Tetragonal Tl2CuCl2Br2 from first principles

The starting structure is a calculated one from the Alexandria database (agm004540972).

The geometry is from r2SCAN (VASP, 500 eV cutoff) under symmetry constraints. Values from PBEsol (VASP) and the machine-learned potential MACE-MPA-0 follow a separate relaxation.

Computing times, on virtual CPUs of a shared Intel Xeon server
Method | k-points | One run
r2SCAN (VASP) | 8×8×8 | not given
r2SCAN (GPAW) | 8×8×8 | 8.5 min on 6 CPUs
PBEsol (VASP) | 8×8×8 | not given
OFR2 (VASP) | 8×8×8 | not given
MACE-MPA-0 | n/a | under 1 s on 1 CPU
PBEsol+DMFT (w2dynamics) | 8×8×8 | not given
One run is the wall time to compute the 7-atom cell from scratch, at fixed geometry with those k-points, plus any analysis of its bands, orbitals and charges, which differs between methods. DMFT's k-points and times are for primitive cells, which can have fewer atoms, and one run covers its bands and all the iterations of its loop.

A machine-learned potential finds that this structure, once disturbed, distorts and gains at least 8 meV per atom. The formation energy's elemental references include the Br2 molecule. The density of states is a broadened average over interpolated bands, and can be 20% or more from the value at the Fermi level itself. The k-mesh alone can make changes of about 3% in the density of states, so its trend here is hardly resolved.

Formation energy (eV/atom): r2SCAN gives −0.914, PBEsol gives −0.761, MACE-MPA-0 gives −0.829
Volume per atom (Å³): r2SCAN gives 27.41, PBEsol gives 26.01, MACE-MPA-0 gives 29.33
Bulk modulus (GPa): MACE-MPA-0 gives 14
Density of states at E_F (states/eV per atom): r2SCAN gives 0.49, PBEsol gives 0.47

It has no band gap in r2SCAN, and the states at the Fermi level are mainly Cu d and Br p. The hybrid HSE06 in the program VASP has no result, as it failed a test of convergence. Dynamical mean-field theory (PBEsol+DMFT in w2dynamics; U = 9.4 eV and J = 0.98 eV on Cu d; a static U of 3 eV on Br p and 4 eV on Cl p) describes the paramagnet at 600 K. Such results depend on U and J, and some true Mott insulators stay metals. The paramagnet is a Fermi liquid. It has a mass enhancement of 1.0 and no large unscreened d moment.

At 0 K, MACE-MPA-0 finds it unstable, with imaginary vibration in a supercell of 56 atoms (down to 135i cm⁻¹).

data_Tl2CuCl2Br2
_symmetry_space_group_name_H-M 'I4/mmm'
_symmetry_Int_Tables_number 139
_cell_length_a 4.857
_cell_length_b 4.857
_cell_length_c 16.264
_cell_angle_alpha 90
_cell_angle_beta 90
_cell_angle_gamma 90
loop_
_atom_site_label
_atom_site_fract_x
_atom_site_fract_y
_atom_site_fract_z
Cl1 0 0.5 0
Cu1 0 0 0
Br1 0 0 0.1584
Tl1 0 0 0.3614